Relaxed structures: TiSi2

In TiSi2, one Ti atom in 10 was replaced by Mn, Nb or Hf. All runs used one cell of 30 atoms, in which the atoms and the lattice relaxed.

TiSi2 (C2/c), relaxed in r2SCAN:
{"group": "C2/c", "cell": {"a": 3.529, "b": 13.521, "c": 3.563, "beta": 90.01}, "sites": [["Si", "4e", 0, 0.2499, 0.75], ["Si", "4e", 0, 0.4417, 0.25], ["Ti", "4e", 0, 0.1033, 0.25]]}

Mn substituting for Ti in TiSi2 (C2/c), 1 in 10, spin-polarized, relaxed in r2SCAN:
30
Lattice="1.761 6.7271 3.565 -1.761 6.7271 -3.565 -7.048 0 3.5671" pbc="T T T"
Si -1.76 3.354 -0.89
Si -3.521 5.939 -0.896
Ti -1.757 8.104 -0.871
Si -1.725 0.804 0.874
Si -0.001 3.339 0.899
Si -3.524 3.355 0.892
Ti -5.296 5.327 0.897
Ti -1.751 5.327 0.887
Si -7.087 7.545 0.864
Si -3.524 7.5 0.892
Si 0.039 7.545 0.92
Si -5.282 10.08 0.897
Si -1.766 10.08 0.888
Ti 0.009 12.049 0.9
Ti -3.524 12.073 0.892
Ti -3.513 1.375 2.673
Mn -7.048 1.47 2.676
Si -5.287 3.354 2.675
Si -1.763 3.361 2.677
Si -3.527 5.939 2.68
Si 0.016 5.939 2.674
Si -7.048 5.986 2.676
Ti -5.29 8.104 2.656
Ti -1.773 8.102 2.676
Si -7.048 10.088 2.676
Si -3.524 10.088 2.673
Si -5.303 12.666 2.675
Ti -5.296 5.322 4.449
Si -3.561 7.531 4.475
Si -5.285 10.066 4.45

Mn substituting for Ti in TiSi2 (C2/c), 1 in 10, spin-polarized, relaxed in PBEsol:
30
Lattice="1.7525 6.6251 3.5544 -1.7525 6.6251 -3.5544 -7.0083 0 3.5537" pbc="T T T"
Si -1.745 3.298 -0.885
Si -3.497 5.833 -0.894
Ti -1.741 7.965 -0.859
Si -7.063 7.459 0.844
Si -1.696 0.827 0.858
Si -3.504 3.301 0.888
Si 0.002 3.273 0.888
Ti -5.273 5.254 0.889
Ti -1.736 5.254 0.888
Si -3.504 7.416 0.888
Si 0.055 7.459 0.933
Si -5.255 9.922 0.889
Si -1.753 9.922 0.888
Ti -3.504 11.905 0.888
Ti 0.01 11.873 0.896
Ti -5.267 7.965 2.635
Ti -3.486 1.339 2.657
Mn -7.008 1.484 2.665
Si -5.263 3.298 2.662
Si -1.749 3.31 2.665
Si -3.512 5.833 2.671
Si 0.021 5.817 2.669
Si -7.008 5.874 2.665
Ti -1.77 7.965 2.674
Si -7.008 9.93 2.665
Si -3.507 9.935 2.666
Si -5.276 12.442 2.662
Ti -5.266 5.248 4.435
Si -5.258 9.898 4.443
Si -3.56 7.452 4.472

Nb substituting for Ti in TiSi2 (C2/c), 1 in 10, relaxed in r2SCAN:
30
Lattice="1.7643 6.7713 3.5747 -1.7643 6.7713 -3.5747 -7.0534 0 3.5728" pbc="T T T"
Si -1.78 3.419 -0.894
Si -3.527 5.985 -0.889
Ti -1.765 8.173 -0.904
Si -1.784 0.769 0.902
Si -3.527 3.384 0.893
Si -0.001 3.41 0.909
Ti -5.287 5.375 0.892
Ti -1.766 5.375 0.893
Si -7.034 7.537 0.905
Si -0.02 7.537 0.881
Si -3.527 7.57 0.893
Si -5.291 10.152 0.898
Si -1.763 10.152 0.888
Ti -3.527 12.14 0.893
Ti -0.003 12.146 0.887
Nb -7.054 1.421 2.679
Ti -3.533 1.404 2.681
Si -5.274 3.419 2.68
Si -1.767 3.387 2.679
Si -7.054 5.962 2.679
Si -3.527 5.985 2.675
Si -0.012 5.955 2.681
Ti -5.289 8.173 2.69
Ti -1.756 8.175 2.68
Si -7.054 10.156 2.679
Si -3.522 10.158 2.681
Si -5.278 12.726 2.68
Ti -5.286 5.374 4.473
Si -3.505 7.541 4.458
Si -5.289 10.181 4.451

Nb substituting for Ti in TiSi2 (C2/c), 1 in 10, relaxed in PBEsol:
30
Lattice="1.7587 6.6898 3.5652 -1.7587 6.6898 -3.5652 -7.0321 0 3.5638" pbc="T T T"
Si -1.774 3.379 -0.892
Si -3.517 5.89 -0.887
Ti -1.761 8.066 -0.903
Si -1.781 0.783 0.901
Si -3.516 3.342 0.891
Si -0.001 3.369 0.907
Ti -5.271 5.319 0.891
Ti -1.761 5.319 0.891
Si -7.011 7.469 0.905
Si -3.516 7.501 0.891
Si -0.022 7.469 0.876
Si -5.275 10.028 0.896
Si -1.757 10.028 0.885
Ti -3.516 12.003 0.891
Ti -0.003 12.008 0.885
Nb -7.032 1.393 2.673
Ti -3.523 1.379 2.675
Si -1.763 3.346 2.672
Si -5.259 3.379 2.674
Si -7.032 5.866 2.673
Si -3.516 5.89 2.668
Si -0.012 5.862 2.673
Ti -5.272 8.066 2.684
Ti -1.75 8.069 2.672
Si -7.032 10.034 2.673
Si -3.51 10.036 2.674
Si -5.261 12.551 2.673
Si -3.493 7.472 4.445
Si -5.273 10.059 4.44
Ti -5.27 5.318 4.462

Hf substituting for Ti in TiSi2 (C2/c), 1 in 10, relaxed in r2SCAN:
30
Lattice="1.7709 6.8226 3.5723 -1.7709 6.8226 -3.5723 -7.0845 0 3.5727" pbc="T T T"
Si -1.793 3.451 -0.9
Si -3.548 6.026 -0.886
Ti -1.782 8.244 -0.911
Si -1.818 0.763 0.914
Si -3.542 3.412 0.893
Si -0.003 3.449 0.911
Ti -5.302 5.415 0.895
Ti -1.783 5.415 0.891
Si -7.043 7.58 0.926
Si -3.542 7.616 0.893
Si -0.041 7.58 0.861
Si -5.311 10.237 0.901
Si -1.774 10.237 0.885
Ti -3.542 12.222 0.893
Ti -0.006 12.24 0.887
Hf -7.084 1.401 2.68
Ti -3.548 1.424 2.691
Si -1.779 3.413 2.679
Si -5.292 3.451 2.686
Si -7.084 5.99 2.68
Si -3.537 6.026 2.673
Si -0.026 6.014 2.677
Ti -5.302 8.244 2.697
Ti -1.765 8.247 2.667
Si -7.084 10.238 2.68
Si -3.535 10.236 2.679
Si -5.287 12.836 2.682
Si -3.495 7.585 4.445
Si -5.311 10.272 4.448
Ti -5.307 5.417 4.472

Hf substituting for Ti in TiSi2 (C2/c), 1 in 10, relaxed in PBEsol:
30
Lattice="1.7653 6.7309 3.5637 -1.7653 6.7309 -3.5637 -7.064 0 3.565" pbc="T T T"
Si -1.787 3.407 -0.898
Si -3.537 5.921 -0.885
Ti -1.778 8.122 -0.909
Si -1.814 0.778 0.913
Si -3.532 3.363 0.892
Si -0.003 3.401 0.91
Ti -5.286 5.353 0.894
Ti -1.778 5.353 0.889
Si -7.022 7.504 0.926
Si -3.532 7.538 0.892
Si -0.042 7.504 0.857
Si -5.295 10.096 0.901
Si -1.769 10.096 0.882
Ti -3.532 12.068 0.892
Ti -0.007 12.085 0.885
Hf -7.064 1.371 2.674
Ti -3.539 1.394 2.686
Si -5.276 3.407 2.681
Si -1.775 3.368 2.673
Si -7.064 5.887 2.674
Si -3.526 5.921 2.668
Si -0.026 5.909 2.67
Ti -5.286 8.122 2.692
Ti -1.759 8.125 2.66
Si -7.064 10.1 2.674
Si -3.524 10.099 2.673
Si -5.272 12.64 2.677
Si -3.484 7.509 4.434
Si -5.295 10.132 4.437
Ti -5.292 5.354 4.462
